Crystal record: Rb2MnCu3F10 (P-1)

The starting structure is that of Cs2Cu3NiF10 (P-1), with Ni replaced by Mn, and Cs replaced by Rb.

VASP relaxed the atoms and the lattice in PBE+U, with PBE PAW potentials (F, Mn_pv, Cu, Rb_sv), a 520 eV cutoff, Gaussian smearing of 0.05 eV, U = 3.9 eV on Mn d and 4×4×4 k-points along the computed cell's own vectors. r2SCAN was run once at that geometry, with no U, from the same starting spins. The spins are collinear and spin–orbit coupling is left out, so no moment has an orbital part. An atom's moment is the part within a sphere round it, so the atoms' moments needn't add up to the cell's. In a test, such moments on V to Ni lay typically 0.2 to 0.4 μB from measured ordered moments. In a test, a search of spin orders like the one below ended with antiparallel spins for three in four known antiferromagnets, and with parallel ones for seven in eight ferromagnets.

Computing times, on virtual CPUs of a shared Intel Xeon server
Method | k-points | Work | Runs | Total CPU time
PBE+U (VASP) | 4×4×4 | 1 cell of 16 atoms, relaxed | 10 | 5.9 h
r2SCAN (VASP) | 4×4×4 | 1 cell of 16 atoms, fixed geometry | 1 | 1.9 h
A total includes any relaxation, mostly from another method's geometry, and further runs for band edges, spin states, other properties or references, whose cells and meshes can differ.

The relaxed crystal lies within 0.1 Å of the higher symmetry C2/m. In a test of crystals so near a higher symmetry, about one in twenty had stopped over 1 meV per atom short of its minimum. The PBE+U formation energy is against the pure elements, each relaxed by the same method but with no U on Mn. It includes the fitted corrections of Wang et al. (2021) that the Materials Project uses: −0.462 eV for each F and −1.668 eV for each Mn. In a test on known compounds, such values lay typically 0.05 eV per atom from measured enthalpies, and over 0.18 in one case of ten. It doesn't show whether the crystal is stable against other compounds.

Net spin moment of the 16-atom cell: PBE+U gives 4.00 μB, r2SCAN gives 4.00 μB
Formation energy: PBE+U gives −2.382 eV/atom
Volume: PBE+U gives 15.83 Å³ per atom

In PBE+U the state given has antiparallel spins that don't cancel, and a gap at the computed k-points. Its spins started with sizes of 5 μB on Mn and 1 μB on Cu. The crystal was first relaxed from a start with parallel spins, and two other patterns of signs were then tried at that geometry. The lower lay 65 meV per atom of Cu or Mn below the first state, so it was relaxed in its turn and is the one given. The first had parallel spins, with a net moment of 7.10 μB for this cell. An order that wasn't tried may lie lower. The relaxation kept the symmetry of the atoms and their starting spins. Any distortions of under 0.02 Å were then averaged out.

The crystal is triclinic (P-1). Its 16-atom cell in extended XYZ format, in Å:
16
Lattice="6.6811 -0.1612 0.008 2.5933 6.1331 -0.0128 3.2435 2.0997 6.1186" pbc="T T T"
F 6.876 4.423 0.433
F 5.642 3.648 5.681
F 9.446 6.085 1.913
F 3.072 1.987 4.201
F 5.764 6.384 1.867
F 4.265 5.399 4.243
F 6.754 1.687 4.247
F 8.253 2.672 1.871
F 5.615 1.411 0.015
F 6.902 6.661 6.098
Mn 1.622 1.05 3.059
Cu 0 0 0
Cu 3.341 -0.081 0.004
Cu 1.297 3.067 -0.006
Rb 4.721 3.065 2.179
Rb 7.797 5.006 3.935

Spin moments in μB, in the same order of atoms:
PBE+U: 0.01 0.01 −0.05 −0.05 −0.04 0.07 −0.04 0.07 −0.07 −0.07 4.59 −0.66 −0.56 0.62 0.00 0.00
r2SCAN: 0.01 0.01 −0.03 −0.03 −0.03 0.08 −0.03 0.08 −0.06 −0.06 4.49 −0.70 −0.65 0.73 0.00 0.00